Relaxed structures: YAuSi

In YAuSi, every Si atom was replaced by Ga, Ge or Sn. Each began in the structure of YAuSi, and the atoms and the lattice relaxed within its symmetry.

YAuSi (P63mc), relaxed in BEEF-vdW (VASP):
{"group": "P6_3mc", "cell": {"a": 4.341, "c": 7.631}, "sites": [["Au", "2b", "1/3", "2/3", 0.2355], ["Si", "2b", "1/3", "2/3", 0.7743], ["Y", "2a", 0, 0, 0.4992]]}

YAuSi (P63mc), relaxed in LDA (GPAW) (doubtful: it relaxed to a cell whose proportions differ from the given one's by over 8%):
{"group": "P6_3mc", "cell": {"a": 4.274, "c": 7.313}, "sites": [["Au", "2b", "1/3", "2/3", 0.2254], ["Si", "2b", "1/3", "2/3", 0.783], ["Y", "2a", 0, 0, 0.0007]]}

YAuSi (P63mc), relaxed in HSEsol (our DFT code):
{"group": "P6_3mc", "cell": {"a": 4.292, "c": 7.423}, "sites": [["Au", "2b", "1/3", "2/3", 0.2286], ["Si", "2b", "1/3", "2/3", 0.7813], ["Y", "2a", 0, 0, 0.499]]}

YAuGa (P63/mmc), unstable to distortion according to a learned potential, relaxed in r2SCAN (our DFT code):
{"group": "P6_3/mmc", "cell": {"a": 4.492, "c": 7.13}, "sites": [["Au", "2c", "1/3", "2/3", 0.25], ["Ga", "2d", "1/3", "2/3", 0.75], ["Y", "2a", 0, 0, 0]]}

YAuGa (P63/mmc), unstable to distortion according to a learned potential, relaxed in BEEF-vdW (VASP):
{"group": "P6_3/mmc", "cell": {"a": 4.574, "c": 7.062}, "sites": [["Au", "2c", "1/3", "2/3", 0.25], ["Ga", "2d", "1/3", "2/3", 0.75], ["Y", "2a", 0, 0, 0]]}

YAuGa (P63/mmc), unstable to distortion according to a learned potential, relaxed in LDA (GPAW):
{"group": "P6_3/mmc", "cell": {"a": 4.444, "c": 6.884}, "sites": [["Au", "2c", "1/3", "2/3", 0.25], ["Ga", "2d", "1/3", "2/3", 0.75], ["Y", "2a", 0, 0, 0]]}

YAuGa (P63/mmc), unstable to distortion according to a learned potential, relaxed in SCAN (VASP):
{"group": "P6_3/mmc", "cell": {"a": 4.422, "c": 7.237}, "sites": [["Au", "2c", "1/3", "2/3", 0.25], ["Ga", "2d", "1/3", "2/3", 0.75], ["Y", "2a", 0, 0, 0]]}

YAuGa (P63/mmc), unstable to distortion according to a learned potential, relaxed in HSE06 (our DFT code):
{"group": "P6_3/mmc", "cell": {"a": 4.506, "c": 7.133}, "sites": [["Au", "2c", "1/3", "2/3", 0.25], ["Ga", "2d", "1/3", "2/3", 0.75], ["Y", "2a", 0, 0, 0]]}

YAuGa (P63/mmc), unstable to distortion according to a learned potential, relaxed in HSEsol (our DFT code):
{"group": "P6_3/mmc", "cell": {"a": 4.468, "c": 7.032}, "sites": [["Au", "2c", "1/3", "2/3", 0.25], ["Ga", "2d", "1/3", "2/3", 0.75], ["Y", "2a", 0, 0, 0]]}

YAuSn (P63mc), relaxed in LDA (GPAW):
{"group": "P6_3mc", "cell": {"a": 4.594, "c": 7.264}, "sites": [["Au", "2b", "1/3", "2/3", 0.1946], ["Sn", "2b", "1/3", "2/3", 0.7951], ["Y", "2a", 0, 0, 0.0193]]}

YAuGa (P63mc), held on the lattice of YAuSi, relaxed in r2SCAN (our DFT code):
{"group": "P6_3mc", "cell": {"a": 4.253, "c": 7.914}, "sites": [["Au", "2b", "1/3", "2/3", 0.2236], ["Ga", "2b", "1/3", "2/3", 0.7817], ["Y", "2a", 0, 0, 0.0037]]}

YAuGa (P63mc), held on the lattice of YAuSi, relaxed in PBEsol (our DFT code):
{"group": "P6_3mc", "cell": {"a": 4.256, "c": 7.628}, "sites": [["Au", "2b", "1/3", "2/3", 0.2229], ["Ga", "2b", "1/3", "2/3", 0.7826], ["Y", "2a", 0, 0, 0.0035]]}

YAuGa (P63mc), held on the lattice of YAuSi, relaxed in LDA (GPAW) (doubtful: it relaxed to a cell whose proportions differ from the given one's by over 8%):
{"group": "P6_3mc", "cell": {"a": 4.274, "c": 7.312}, "sites": [["Au", "2b", "1/3", "2/3", 0.2253], ["Ga", "2b", "1/3", "2/3", 0.7801], ["Y", "2a", 0, 0, 0.0036]]}
